Relaxed structures from a DFT study of B on O's site in WO3 (P21/c)

They can include metastable forms and reference structures, such as a clean host or a free molecule. Learned potentials proposed many of the starting structures, and made any amorphous part.

A periodic cell (BO47W16, charge +1), relaxed in r2SCAN:
64
Lattice="0 -10.3897 0 10.5708 0 0.0118 5.0934 -5.1948 7.7434" pbc="T T T"
O 9.161 -1.734 0.035
O 3.815 -6.9 0.077
O 9.335 -6.898 0.096
O 3.927 -1.653 0.086
O 10.289 -10.295 1.509
W 1.188 -9.334 1.613
O 2.573 -5.132 1.612
O 5.204 -5.109 1.629
O 10.448 -5.013 1.648
W 1.231 -3.787 1.62
O 7.721 -10.565 1.686
O 5.134 -10.31 1.664
W 6.527 -9.081 1.67
O 7.893 -5.303 1.724
W 6.675 -3.899 1.675
O 2.622 -10.386 1.806
W 3.966 -6.317 2.138
O 7.995 -7.965 2.194
O 5.171 -7.737 2.161
W 9.236 -6.543 2.172
O 2.691 -2.633 2.24
O 5.446 -2.5 2.178
O 10.648 -2.377 2.19
W 4.009 -11.746 2.255
W 9.101 -11.704 2.26
O 2.081 -7.49 2.33
B 11.399 -7.17 2.295
O 8.025 -2.782 2.377
O 6.479 -9.461 3.821
O 11.622 -9.463 3.785
O 6.456 -4.336 3.819
O 11.763 -4.241 3.824
O 9.168 -11.26 3.947
O 9.312 -6.322 3.902
O 3.869 -6.079 3.868
O 3.999 -11.389 3.975
O 12.884 -7.694 5.45
O 7.608 -12.867 5.482
W 11.778 -9.108 5.522
W 6.431 -8.999 5.514
O 4.9 -7.999 5.489
O 7.631 -7.65 5.498
W 6.509 -3.909 5.516
W 11.716 -3.82 5.523
O 4.945 -13.239 5.605
O 10.189 -13.196 5.564
O 12.915 -12.861 5.558
O 10.226 -8.07 5.686
O 13.184 -10.326 6.009
O 7.924 -5.113 5.999
W 14.483 -11.704 6.098
W 9.08 -11.63 6.12
O 5.312 -10.571 6.122
O 7.882 -10.266 6.08
W 9.174 -6.515 6.12
W 14.377 -6.446 6.099
O 5.294 -5.415 6.124
O 10.591 -5.402 6.104
O 13.158 -5.099 6.067
O 10.577 -10.615 6.169
O 6.451 -13.986 7.701
O 11.683 -13.927 7.704
O 11.831 -8.751 7.712
O 6.377 -8.624 7.651

A periodic cell (BO47W16, charge +3), relaxed in r2SCAN:
64
Lattice="0 -10.3897 0 10.5708 0 0.0118 5.0934 -5.1948 7.7434" pbc="T T T"
O 4.034 -6.773 0.105
O 4.02 -1.646 0.091
O 9.314 -1.569 0.108
O 0.825 -8.325 0.344
B 10.344 -7.549 0.675
O 2.382 -10.619 1.543
O 7.69 -5.417 1.498
O 4.999 -10.195 1.69
W 6.533 -9.206 1.698
O 2.462 -5.356 1.738
O 10.335 -5.083 1.743
W 1.237 -4.004 1.692
W 6.572 -3.976 1.682
O 7.705 -10.597 1.757
O 5.059 -4.975 1.788
O 10.312 -10.167 1.88
W 1.342 -9.303 1.986
O 8.087 -2.851 2.149
W 4 -1.462 2.09
O 2.693 -7.955 2.189
O 8.065 -7.987 2.245
O 5.432 -7.608 2.203
W 3.95 -6.555 2.244
W 9.056 -6.498 2.244
O 2.811 -2.789 2.178
O 10.752 -2.411 2.206
W 9.217 -11.793 2.251
O 5.503 -2.393 2.294
O 6.65 -4.284 3.804
O 3.787 -11.286 3.855
O 6.512 -9.396 3.856
O 11.812 -9.345 3.865
O 11.804 -4.219 3.859
O 9.137 -11.463 3.965
O 3.897 -6.212 3.96
O 9.273 -6.233 3.972
O 4.92 -13.189 5.381
W 6.413 -3.787 5.463
O 12.883 -12.772 5.564
W 6.607 -9.047 5.571
O 10.17 -7.997 5.612
O 7.612 -7.548 5.571
W 11.863 -3.875 5.577
O 10.224 -13.226 5.664
O 7.572 -12.813 5.701
W 11.669 -8.923 5.699
O 4.96 -7.987 5.662
O 12.874 -7.597 5.657
W 3.813 -11.486 5.757
O 5.341 -10.593 5.966
O 7.975 -10.224 6.037
O 13.253 -5.04 6.046
W 9.216 -11.721 6.118
O 10.652 -10.583 6.05
O 13.24 -10.183 6.146
W 14.533 -6.484 6.13
W 9.088 -6.316 6.108
O 10.619 -5.391 6.086
O 5.374 -5.317 6.121
O 7.924 -4.962 6.209
O 11.729 -13.999 7.741
O 14.498 -12.144 7.671
O 6.404 -8.827 7.724
O 11.602 -8.707 7.715

A periodic cell (BO47W16, charge +2, atomic moments summing to 1 μB), relaxed in r2SCAN:
64
Lattice="0 -10.3897 0 10.5708 0 0.0118 5.0934 -5.1948 7.7434" pbc="T T T"
O 4.021 -6.784 0.104
O 4.009 -1.662 0.073
O 9.3 -1.575 0.102
O 0.818 -8.361 0.293
B 10.349 -7.579 0.658
O 2.402 -10.607 1.538
O 7.73 -5.422 1.517
O 5.039 -10.248 1.698
W 6.554 -9.123 1.704
O 2.464 -5.353 1.741
W 1.256 -3.928 1.696
W 6.633 -3.943 1.686
O 7.704 -10.591 1.761
O 10.364 -5.097 1.768
O 5.103 -5.015 1.815
O 10.326 -10.164 1.882
W 1.381 -9.268 1.971
W 4.029 -1.425 2.078
O 2.661 -7.953 2.187
O 8.053 -7.975 2.228
O 5.372 -7.667 2.203
W 3.954 -6.458 2.24
W 9.112 -6.471 2.235
O 2.792 -2.771 2.165
O 8.08 -2.835 2.162
O 10.704 -2.434 2.191
W 9.199 -11.712 2.255
O 5.483 -2.435 2.287
O 6.66 -4.289 3.825
O 3.792 -11.297 3.863
O 6.518 -9.41 3.866
O 11.794 -9.351 3.868
O 11.811 -4.219 3.867
O 9.127 -11.442 3.981
O 3.884 -6.201 3.973
O 9.276 -6.246 3.98
O 4.909 -13.202 5.371
W 6.405 -3.795 5.479
O 12.871 -12.771 5.57
W 6.602 -9.056 5.578
O 10.161 -8.014 5.619
O 7.598 -7.548 5.566
W 11.857 -3.881 5.584
O 10.21 -13.236 5.656
O 7.56 -12.809 5.708
W 11.664 -8.939 5.687
O 4.949 -7.999 5.656
O 12.864 -7.599 5.655
W 3.812 -11.495 5.751
O 5.344 -10.604 5.974
W 9.209 -11.731 6.118
O 10.65 -10.597 6.06
O 7.977 -10.22 6.053
O 13.241 -10.186 6.135
W 14.52 -6.499 6.124
W 9.084 -6.327 6.097
O 10.619 -5.399 6.09
O 5.368 -5.333 6.119
O 13.248 -5.037 6.057
O 7.925 -4.966 6.211
O 11.711 -13.981 7.733
O 14.501 -12.162 7.659
O 6.396 -8.817 7.715
O 11.624 -8.726 7.709

A periodic cell (BO47W16, charge +5), relaxed in r2SCAN:
64
Lattice="0 -10.3897 0 10.5708 0 0.0118 5.0934 -5.1948 7.7434" pbc="T T T"
O 1.196 -8.658 0.04
O 4 -6.626 0.005
O 9.208 -1.479 0.045
O 4.206 -1.774 0.096
O 6.57 -3.543 0.166
W 6.306 -9.045 1.601
W 9.126 -6.63 1.628
O 10.307 -5.022 1.586
W 1.08 -3.786 1.6
O 2.342 -10.74 1.651
O 7.588 -10.578 1.726
O 4.895 -10.217 1.671
O 10.277 -10.078 1.74
O 7.755 -5.449 1.742
O 2.403 -5.312 1.697
W 1.337 -9.348 1.823
O 8.021 -8.003 1.929
O 5.098 -4.977 1.891
O 5.376 -7.56 2.049
O 10.718 -2.305 2.046
O 2.684 -7.991 2.072
O 2.85 -2.824 2.1
W 4.026 -1.496 2.143
W 8.995 -11.629 2.153
W 3.703 -6.45 2.158
O 8.109 -2.835 2.201
W 6.578 -4.057 2.264
O 5.542 -2.402 2.421
O 10.34 -7.296 2.916
O 11.761 -4.064 3.742
O 6.468 -9.281 3.758
O 11.596 -9.075 3.774
O 3.761 -11.319 3.879
O 9.104 -11.31 3.876
O 3.752 -6.221 3.89
B 10.688 -8.067 3.991
O 6.691 -4.307 4.01
O 10.293 -7.93 5.288
O 4.961 -13.195 5.435
O 7.727 -7.485 5.386
O 10.168 -13.107 5.517
W 6.472 -8.879 5.457
W 11.681 -3.725 5.457
O 12.871 -12.744 5.588
O 4.966 -7.905 5.562
O 7.582 -12.801 5.677
W 3.968 -11.67 5.718
O 12.886 -7.64 5.698
O 10.515 -5.392 5.793
O 5.333 -10.543 5.878
W 6.489 -14.194 5.981
W 9.106 -11.513 6.027
O 10.639 -10.464 5.974
O 7.915 -10.148 5.966
O 5.318 -5.332 6.044
O 13.152 -4.986 5.982
W 14.328 -6.345 6.068
O 13.297 -10.238 6.249
W 11.919 -9.086 6.22
W 9.121 -6.436 6.181
O 7.961 -5.042 6.29
O 11.512 -14.052 7.61
O 6.411 -8.707 7.624
O 14.571 -12.182 7.66

A periodic cell (BO47W16, charge +4, atomic moments summing to 1 μB), relaxed in r2SCAN:
64
Lattice="0 -10.3897 0 10.5708 0 0.0118 5.0934 -5.1948 7.7434" pbc="T T T"
O 6.548 -3.548 0.02
O 3.969 -6.682 0.071
O 4.132 -1.811 0.058
O 9.241 -1.48 0.089
O 2.379 -10.626 1.603
O 4.945 -10.189 1.631
W 9.096 -6.603 1.601
O 7.754 -5.404 1.578
W 1.295 -9.242 1.673
W 6.354 -9.021 1.679
W 11.658 -3.817 1.71
O 7.632 -10.515 1.784
O 10.295 -10.135 1.788
O 2.423 -5.292 1.755
O 10.317 -5.097 1.762
O 5.079 -4.983 1.834
W 6.513 -3.943 1.948
O 8.018 -7.942 2.14
O 5.369 -7.553 2.143
O 2.776 -2.763 2.139
W 3.944 -1.415 2.085
W 9.028 -11.608 2.216
O 2.667 -7.963 2.185
W 3.719 -6.466 2.223
O 8.082 -2.79 2.16
O 10.691 -2.355 2.153
O 5.483 -2.384 2.263
O 10.526 -7.551 2.647
O 6.421 -9.328 3.832
O 11.759 -4.117 3.839
O 3.866 -11.333 3.863
O 9.085 -11.337 3.946
O 11.617 -9.141 3.915
B 10.706 -8.117 3.875
O 3.793 -6.165 3.945
O 6.656 -4.247 3.86
O 10.184 -7.808 5.096
O 4.963 -13.239 5.422
W 6.427 -8.905 5.528
O 7.644 -7.523 5.499
W 11.697 -3.726 5.547
O 10.185 -13.115 5.599
O 12.869 -12.712 5.57
O 4.905 -7.942 5.616
W 6.542 -3.886 5.64
O 7.597 -12.819 5.665
W 3.993 -11.72 5.684
O 12.862 -7.556 5.698
O 5.333 -10.587 5.977
O 10.587 -10.458 6.033
W 11.946 -9.094 6.006
O 5.378 -5.373 6.042
O 10.599 -5.388 5.973
W 9.076 -11.524 6.101
O 7.884 -10.167 6.057
O 13.308 -10.188 6.119
W 9.159 -6.453 6.149
W 14.359 -6.325 6.119
O 8.025 -5.047 6.148
O 13.22 -4.926 6.07
O 11.61 -13.951 7.698
O 6.319 -13.927 7.726
O 14.452 -12.219 7.661
O 6.326 -8.759 7.715

A periodic cell (BO47W16, charge -1), relaxed in r2SCAN:
64
Lattice="0 -10.3897 0 10.5708 0 0.0118 5.0934 -5.1948 7.7434" pbc="T T T"
O 3.795 -6.881 0.131
O 9.317 -1.379 0.133
O 2.472 -10.482 1.625
W 1.43 -8.925 1.566
O 7.727 -5.355 1.642
O 5.012 -5.01 1.634
O 5.137 -10.233 1.662
W 6.582 -9.005 1.681
O 10.343 -4.961 1.658
W 6.502 -3.91 1.712
W 1.288 -3.837 1.651
O 7.863 -10.483 1.801
O 2.403 -5.339 1.76
O 10.737 -7.588 2.003
W 3.951 -11.645 2.143
O 5.414 -7.61 2.111
W 9.209 -6.422 2.139
O 8.056 -2.798 2.122
O 2.753 -2.722 2.148
O 10.709 -2.339 2.114
O 8.054 -7.91 2.191
W 3.918 -6.417 2.183
O 5.421 -2.435 2.198
W 9.115 -11.773 2.278
O 2.762 -7.971 2.3
O 10.674 -10.06 2.682
B 11.166 -9.764 3.827
O 6.473 -9.371 3.827
O 6.551 -4.319 3.754
O 11.716 -4.151 3.824
O 3.905 -11.331 3.872
O 3.904 -6.169 3.926
O 9.249 -6.149 3.874
O 9.08 -11.544 4.033
O 4.914 -13.282 5.473
O 12.842 -12.743 5.497
W 6.437 -8.968 5.537
O 10.209 -8.07 5.474
O 7.622 -7.591 5.521
W 6.572 -4.057 5.501
W 11.715 -3.782 5.539
O 7.512 -12.863 5.579
O 4.922 -7.982 5.629
O 10.15 -13.26 5.691
O 12.914 -7.561 5.724
O 13.215 -10.249 5.834
W 11.783 -9.207 5.777
W 3.983 -11.812 5.959
O 5.326 -10.606 6.019
W 9.276 -6.555 6.014
O 10.724 -5.457 6.045
O 5.401 -5.443 5.975
O 8.062 -5.044 5.97
O 13.29 -4.913 6.006
W 8.995 -11.674 6.138
O 7.892 -10.232 6.062
W 14.292 -6.422 6.103
O 10.527 -10.679 6.213
O 6.365 -13.986 7.582
O 11.773 -13.957 7.689
O 14.336 -12.031 7.701
O 6.445 -8.745 7.663
O 11.629 -8.722 7.714
O 9.131 -6.859 7.74

A periodic cell (BO47W16, charge +3), relaxed in r2SCAN:
64
Lattice="0 -10.3897 0 10.5708 0 0.0118 5.0934 -5.1948 7.7434" pbc="T T T"
O 4.059 -6.813 0.024
O 4.099 -1.648 0.04
O 9.421 -6.886 0.067
O 9.356 -1.597 0.059
O 2.402 -10.525 1.641
W 1.249 -9.155 1.582
O 2.537 -5.365 1.65
O 7.683 -5.343 1.556
O 7.739 -10.609 1.668
O 5.03 -10.202 1.735
W 6.594 -9.225 1.652
W 1.315 -4.041 1.662
W 6.418 -3.836 1.725
O 10.362 -10.222 1.754
O 10.431 -5.197 1.78
O 5.066 -5.005 1.759
O 8.085 -7.985 2.111
O 8.056 -2.827 2.094
O 2.772 -2.749 2.097
W 9.255 -11.832 2.193
W 3.884 -11.709 2.203
O 2.703 -7.989 2.192
O 5.46 -7.621 2.178
W 3.956 -6.64 2.22
W 8.995 -6.413 2.175
O 10.74 -2.482 2.195
O 5.45 -2.365 2.299
O 10.739 -7.892 2.841
O 6.578 -9.393 3.819
O 6.621 -4.274 3.778
O 11.894 -4.209 3.827
O 3.811 -11.379 3.909
O 9.151 -11.424 3.898
O 3.886 -6.229 3.921
O 8.94 -6.068 3.888
B 10.82 -8.26 4.14
O 10.188 -7.927 5.267
O 4.94 -13.288 5.451
O 10.23 -13.212 5.528
W 6.465 -9.006 5.526
O 4.932 -8.041 5.545
W 6.535 -3.872 5.487
W 11.755 -3.814 5.534
O 7.617 -12.824 5.562
O 12.916 -12.801 5.642
O 7.617 -7.604 5.64
O 12.934 -7.645 5.663
W 11.947 -9.125 5.892
O 5.392 -10.668 5.977
O 10.687 -10.579 5.959
O 13.335 -10.261 6.007
O 5.44 -5.421 6.019
O 10.649 -5.42 5.968
W 14.558 -11.788 6.08
W 9.138 -11.618 6.059
O 7.975 -10.243 6.056
W 9.121 -6.383 6.097
W 14.47 -6.394 6.091
O 13.288 -5.037 6.06
O 7.978 -4.977 6.18
O 11.667 -14.042 7.683
O 6.28 -13.852 7.669
O 6.346 -8.868 7.695
O 11.447 -8.629 7.694

A periodic cell (BO47W16, atomic moments summing to 0.9 μB), relaxed in r2SCAN:
64
Lattice="0 -10.3897 0 10.5708 0 0.0118 5.0934 -5.1948 7.7434" pbc="T T T"
O 3.796 -6.89 0.101
O 9.306 -1.411 0.121
W 1.437 -8.92 1.524
O 2.453 -10.486 1.604
O 7.726 -5.349 1.643
O 5.019 -5.015 1.625
W 1.283 -3.852 1.643
O 5.135 -10.246 1.667
W 6.572 -9.019 1.673
O 2.408 -5.348 1.738
O 10.344 -4.972 1.665
W 6.501 -3.915 1.746
O 7.877 -10.489 1.78
O 10.746 -7.598 2.006
W 3.936 -11.655 2.148
O 5.405 -7.615 2.104
W 9.203 -6.439 2.139
O 2.746 -2.73 2.142
O 10.705 -2.328 2.099
O 8.049 -7.918 2.179
W 3.924 -6.415 2.186
O 8.053 -2.809 2.204
O 5.405 -2.447 2.218
W 9.109 -11.784 2.281
O 2.768 -7.992 2.27
O 10.703 -10.045 2.728
O 6.477 -9.375 3.825
O 6.527 -4.338 3.754
O 11.72 -4.151 3.821
O 3.876 -11.324 3.876
B 11.158 -9.769 3.866
O 3.888 -6.176 3.921
O 9.238 -6.167 3.875
O 9.105 -11.5 4.03
O 4.914 -13.289 5.462
O 7.533 -12.853 5.538
O 12.841 -12.744 5.502
W 6.433 -8.965 5.533
O 10.201 -8.08 5.504
O 7.606 -7.59 5.523
W 6.599 -4.026 5.496
W 11.714 -3.772 5.532
O 4.897 -7.997 5.62
O 10.148 -13.244 5.67
O 12.9 -7.572 5.68
O 13.225 -10.235 5.884
W 11.839 -9.143 5.85
W 3.995 -11.818 5.959
O 5.336 -10.62 6.01
W 9.28 -6.563 6.016
O 5.385 -5.435 5.979
O 10.701 -5.448 6.039
O 8.037 -5.047 5.967
O 13.272 -4.941 6.007
W 9.027 -11.648 6.134
O 7.897 -10.233 6.061
W 14.342 -6.398 6.103
O 10.559 -10.646 6.23
O 6.356 -13.959 7.547
O 11.755 -13.965 7.683
O 14.343 -12.038 7.7
O 6.432 -8.755 7.656
O 11.652 -8.675 7.746
O 9.12 -6.853 7.741

A periodic cell (BO47W16, charge +5), relaxed in r2SCAN:
64
Lattice="0 -10.3897 0 10.5708 0 0.0118 5.0934 -5.1948 7.7434" pbc="T T T"
O 9.286 -1.664 0.017
O 9.452 -6.94 0.051
O 6.539 -3.391 0.125
O 4.097 -1.705 0.115
O 7.72 -10.653 1.64
W 6.567 -9.27 1.621
W 1.207 -9.117 1.582
O 2.524 -5.389 1.639
W 1.322 -4.051 1.628
O 2.334 -10.55 1.661
O 4.99 -10.23 1.748
O 10.352 -10.198 1.693
O 7.652 -5.404 1.674
O 10.379 -5.14 1.681
O 5.056 -4.954 1.787
W 9 -6.463 1.892
O 8.101 -8.019 2.012
O 2.762 -8.038 2.124
O 5.492 -7.629 2.128
W 6.367 -3.791 2.084
O 10.761 -2.459 2.136
W 3.764 -11.639 2.25
W 3.974 -6.663 2.182
O 8.079 -2.88 2.193
O 2.782 -2.756 2.164
W 9.252 -1.466 2.159
O 5.428 -2.328 2.422
O 10.828 -7.865 2.763
O 6.601 -9.397 3.786
O 9.368 -6.446 3.819
O 11.837 -4.249 3.804
O 9.172 -11.421 3.856
O 3.918 -6.256 3.881
O 6.6 -4.333 3.882
O 3.698 -11.281 3.967
B 10.293 -7.485 3.963
O 10.405 -7.955 5.241
O 4.972 -13.226 5.442
O 10.259 -13.182 5.497
W 6.502 -9.019 5.491
O 5.006 -8.008 5.52
O 12.952 -7.764 5.51
W 11.744 -3.848 5.506
O 7.666 -12.883 5.582
O 12.939 -12.84 5.623
O 7.736 -7.655 5.593
W 6.522 -3.861 5.65
O 10.692 -10.46 5.831
O 5.329 -10.625 5.944
W 14.522 -11.766 6.022
W 9.197 -11.595 6.004
O 7.946 -10.296 6.011
O 10.602 -5.412 6.012
O 13.22 -5.121 6.007
W 14.444 -6.44 6.055
O 5.375 -5.391 6.076
W 11.929 -9.068 6.2
W 9.118 -6.432 6.186
O 7.958 -5.05 6.21
O 13.255 -10.272 6.314
O 11.645 -14.085 7.66
O 6.269 -13.786 7.658
O 9.235 -11.938 7.715
O 6.414 -8.861 7.668

A periodic cell (BO47W16, charge +4, atomic moments summing to 1 μB), relaxed in r2SCAN:
64
Lattice="0 -10.3897 0 10.5708 0 0.0118 5.0934 -5.1948 7.7434" pbc="T T T"
O 9.39 -6.891 0.048
O 9.298 -1.646 0.032
O 6.528 -3.378 0.094
O 4.084 -1.684 0.075
W 6.559 -9.261 1.63
W 1.229 -9.154 1.599
O 2.516 -5.39 1.647
W 1.308 -4.046 1.635
O 7.705 -10.654 1.652
O 2.356 -10.55 1.684
O 4.981 -10.216 1.741
O 10.339 -10.206 1.72
O 7.669 -5.403 1.685
O 10.385 -5.134 1.714
W 9.013 -6.497 1.841
O 5.067 -4.992 1.757
O 8.077 -8.032 2.032
O 5.472 -7.634 2.143
W 6.402 -3.857 2.057
O 2.773 -2.761 2.127
W 9.246 -11.845 2.18
W 3.845 -11.707 2.223
O 2.741 -8.029 2.191
W 3.955 -6.66 2.202
O 8.076 -2.867 2.192
O 10.752 -2.46 2.154
O 5.414 -2.344 2.367
O 10.79 -7.841 2.704
O 6.589 -9.411 3.797
O 9.359 -6.459 3.831
O 11.853 -4.234 3.808
O 9.166 -11.414 3.88
B 10.286 -7.495 3.928
O 3.922 -6.227 3.894
O 6.529 -4.275 3.88
O 3.742 -11.344 3.966
O 10.427 -8.002 5.182
O 4.953 -13.234 5.528
O 10.241 -13.203 5.511
W 6.507 -9.01 5.5
O 5.008 -8 5.522
O 12.962 -7.716 5.536
W 11.748 -3.842 5.513
O 7.653 -12.862 5.587
O 12.908 -12.817 5.626
O 7.732 -7.65 5.58
W 6.512 -3.853 5.654
W 3.94 -11.727 5.928
O 5.34 -10.619 5.94
O 10.688 -10.49 5.886
W 9.184 -11.605 6.025
O 7.955 -10.281 6.031
O 10.656 -5.443 5.994
O 13.263 -5.078 6.02
W 9.134 -6.416 6.136
W 14.453 -6.43 6.068
O 5.415 -5.416 6.091
W 11.923 -9.051 6.169
O 8.015 -5.032 6.169
O 13.26 -10.233 6.3
O 11.64 -14.084 7.664
O 6.31 -13.825 7.677
O 9.195 -11.975 7.733
O 6.395 -8.86 7.67

A periodic cell (BO47W16, charge +1), relaxed in r2SCAN:
64
Lattice="0 -10.3897 0 10.5708 0 0.0118 5.0934 -5.1948 7.7434" pbc="T T T"
O 4.053 -6.76 0.049
O 9.175 -6.738 0.05
O 9.403 -1.685 0.044
O 3.854 -1.565 0.058
W 6.567 -9.232 1.634
O 7.742 -10.607 1.652
O 5.039 -10.184 1.7
O 10.346 -10.166 1.738
W 1.228 -9.081 1.682
O 2.456 -5.388 1.693
O 5.035 -4.963 1.732
O 10.309 -4.98 1.718
W 1.269 -4.019 1.65
W 6.507 -3.899 1.712
O 2.419 -10.527 1.834
O 7.699 -5.349 1.774
O 2.846 -7.964 2.115
O 8.083 -8.02 2.132
O 5.524 -7.583 2.147
O 10.758 -7.522 2.076
O 5.474 -2.333 2.126
W 9.278 -11.796 2.221
W 3.859 -11.746 2.216
W 3.994 -6.591 2.213
W 9.141 -6.547 2.193
O 2.801 -2.809 2.196
O 8.112 -2.788 2.194
O 10.812 -2.381 2.218
O 6.548 -9.494 3.808
O 11.804 -4.254 3.834
O 6.499 -4.137 3.843
O 3.898 -11.415 3.943
O 9.198 -11.358 3.922
O 11.858 -9.075 3.88
O 9.151 -6.261 3.925
O 3.905 -6.25 3.958
O 10.204 -13.249 5.541
W 6.509 -9.228 5.535
O 4.825 -8.127 5.499
W 11.698 -3.823 5.532
O 12.892 -12.878 5.584
O 7.637 -12.695 5.553
W 11.707 -9.004 5.622
O 7.441 -7.571 5.577
W 6.55 -3.757 5.561
O 4.978 -13.17 5.667
O 10.036 -8.097 5.689
B 12.009 -6.508 5.899
O 10.712 -10.608 5.984
O 8.049 -10.131 6.039
O 13.277 -10.103 5.977
O 10.82 -5.742 5.957
O 13.013 -5.533 5.984
O 8.066 -4.923 5.963
W 9.172 -11.627 6.075
W 14.38 -11.632 6.071
O 5.382 -10.625 6.053
W 4.131 -6.574 6.052
W 8.925 -6.59 6.055
O 5.455 -5.433 6.084
O 11.696 -14.112 7.624
O 6.473 -14.003 7.696
O 6.392 -8.801 7.683
O 11.717 -8.768 7.722

A periodic cell (BO47W16, charge +3), relaxed in r2SCAN:
64
Lattice="0 -10.3897 0 10.5708 0 0.0118 5.0934 -5.1948 7.7434" pbc="T T T"
O 9.25 -6.808 0.086
O 6.406 -3.813 0.097
O 3.939 -1.616 0.094
O 2.813 -8.003 1.546
O 7.715 -10.555 1.701
O 5.031 -10.176 1.694
W 6.506 -9.135 1.702
W 3.922 -6.62 1.654
O 10.324 -4.985 1.707
W 1.244 -3.965 1.703
O 2.384 -10.584 1.8
W 1.197 -9.226 1.767
O 2.461 -5.373 1.804
O 7.652 -5.414 1.848
O 8.092 -2.849 1.863
W 9.145 -1.435 1.965
W 6.491 -4.056 2.109
O 10.725 -2.36 2.117
O 10.296 -10.165 2.155
O 5.414 -7.561 2.198
O 10.8 -7.544 2.152
O 5.494 -2.361 2.196
W 3.935 -11.778 2.272
O 8.09 -7.991 2.268
W 9.234 -6.599 2.272
O 4.978 -5 2.262
O 2.79 -2.778 2.277
O 8.858 -11.66 3.848
O 12.243 -8.899 3.826
O 6.456 -9.389 3.869
O 11.698 -4.152 3.874
O 3.928 -11.332 3.971
O 9.227 -6.175 3.977
O 6.801 -3.911 3.954
O 3.191 -6.941 4.08
B 12.918 -7.934 4.432
O 10.717 -10.562 5.418
O 4.941 -13.182 5.604
O 12.897 -12.777 5.591
W 6.462 -8.972 5.572
O 7.611 -7.585 5.563
O 5.3 -5.403 5.562
W 11.739 -3.761 5.581
O 10.168 -13.169 5.659
W 9.164 -11.527 5.652
O 4.874 -8.046 5.688
O 10.356 -7.907 5.696
W 6.533 -14.123 5.81
W 3.899 -6.369 5.927
O 7.585 -12.715 6.023
O 8.047 -10.149 5.96
O 13.157 -5.114 5.959
W 14.49 -11.622 6.132
O 5.4 -10.595 6.135
O 13.274 -10.154 6.127
W 11.714 -9.096 6.055
W 9.159 -6.408 6.143
O 7.876 -5.028 6.117
O 10.562 -5.297 6.169
O 6.072 -14.293 7.71
O 11.731 -13.928 7.743
O 9.443 -11.596 7.688
O 6.492 -8.796 7.738
O 14.482 -6.59 7.731

A periodic cell (BO47W16, charge +2, atomic moments summing to 1 μB), relaxed in r2SCAN:
64
Lattice="0 -10.3897 0 10.5708 0 0.0118 5.0934 -5.1948 7.7434" pbc="T T T"
O 4.003 -6.796 0.027
O 9.152 -6.718 0.029
O 9.404 -1.639 0.042
O 3.835 -1.542 0.043
W 6.585 -9.244 1.629
O 7.764 -10.607 1.698
O 5.058 -10.188 1.703
O 10.369 -10.163 1.737
W 1.211 -9.035 1.672
O 2.482 -5.39 1.72
O 5.055 -4.972 1.702
O 10.329 -4.987 1.718
W 1.284 -4.027 1.657
W 6.485 -3.857 1.712
O 7.709 -5.337 1.8
O 2.428 -10.516 1.857
O 10.763 -7.506 2.042
O 2.855 -7.964 2.15
O 8.093 -8.018 2.123
O 5.541 -7.588 2.092
O 5.476 -2.325 2.097
W 9.3 -11.802 2.225
W 3.823 -11.714 2.215
W 4.012 -6.597 2.214
W 9.108 -6.519 2.195
O 2.812 -2.807 2.198
O 8.127 -2.785 2.201
O 10.83 -2.393 2.199
O 6.538 -9.46 3.83
O 11.801 -4.251 3.85
O 6.472 -4.13 3.846
O 3.911 -11.418 3.949
O 9.248 -11.37 3.931
O 11.829 -9.054 3.895
O 9.158 -6.274 3.931
O 3.983 -6.253 3.961
O 7.606 -12.674 5.522
W 11.691 -3.836 5.547
O 10.175 -13.291 5.563
O 12.874 -12.88 5.585
W 6.506 -9.231 5.558
W 11.666 -8.975 5.627
O 4.806 -8.149 5.553
O 7.401 -7.541 5.586
W 6.528 -3.724 5.555
O 4.946 -13.192 5.669
O 9.994 -8.135 5.691
B 11.956 -6.559 5.884
O 10.81 -5.773 5.948
O 13.002 -5.636 5.927
O 8.087 -4.906 5.946
O 5.378 -10.641 6.048
O 8.058 -10.126 6.023
O 13.264 -10.102 5.958
W 8.888 -6.565 6.045
W 9.182 -11.632 6.066
W 14.352 -11.61 6.057
O 10.701 -10.633 6.062
W 4.174 -6.545 6.055
O 5.518 -5.435 6.1
O 11.736 -14.17 7.607
O 6.5 -13.985 7.687
O 6.415 -8.822 7.682
O 11.742 -8.769 7.716

A periodic cell (BO47W16, charge +5), relaxed in r2SCAN:
64
Lattice="0 -10.3897 0 10.5708 0 0.0118 5.0934 -5.1948 7.7434" pbc="T T T"
O 3.789 -6.932 0.084
B 7.906 -2.749 0.323
O 10.274 -10.181 1.55
O 4.966 -5.023 1.524
O 5.046 -10.178 1.646
W 1.284 -9.214 1.631
W 6.417 -9.008 1.643
W 1.114 -3.805 1.636
O 2.434 -10.588 1.661
O 7.706 -10.541 1.713
O 10.313 -4.963 1.683
O 8.133 -2.717 1.68
O 2.38 -5.388 1.768
O 7.684 -5.385 1.831
W 6.41 -4.14 1.94
W 3.968 -11.811 2.148
O 8.087 -7.979 2.135
O 10.801 -7.615 2.076
O 5.401 -7.509 2.112
W 3.7 -6.577 2.091
O 2.791 -2.786 2.096
O 5.524 -2.417 2.072
O 10.651 -2.295 2.063
W 9.269 -6.625 2.173
W 9.154 -11.497 2.254
O 2.755 -8.065 2.319
O 11.625 -9.592 3.8
O 6.527 -9.347 3.792
O 6.377 -4.224 3.834
O 11.751 -4.06 3.806
O 3.955 -11.446 3.856
O 9.29 -6.264 3.896
O 3.847 -6.154 3.911
O 9.119 -11.296 3.972
W 11.716 -14.05 5.509
O 7.518 -12.753 5.479
W 11.695 -9.442 5.548
W 6.473 -8.933 5.488
O 4.97 -7.89 5.466
O 7.778 -7.665 5.53
O 10.128 -13.138 5.563
O 12.858 -12.653 5.555
O 10.705 -7.848 5.649
W 6.598 -3.908 5.649
O 4.928 -13.223 5.68
W 3.919 -6.248 5.769
O 13.381 -9.968 5.858
O 7.954 -5.034 5.895
O 13.205 -5.002 5.927
W 3.998 -11.684 6.011
O 5.4 -10.548 5.979
W 9.37 -6.543 6.003
O 10.606 -5.257 6.043
W 8.958 -11.686 6.122
O 7.967 -10.212 6.101
O 10.644 -10.723 6.202
O 5.338 -5.365 6.292
O 13.81 -7.192 7.262
O 6.552 -13.964 7.668
O 11.699 -13.908 7.672
O 11.966 -8.777 7.732
O 6.364 -8.739 7.66
O 9.149 -6.811 7.711
O 14.33 -11.86 7.751
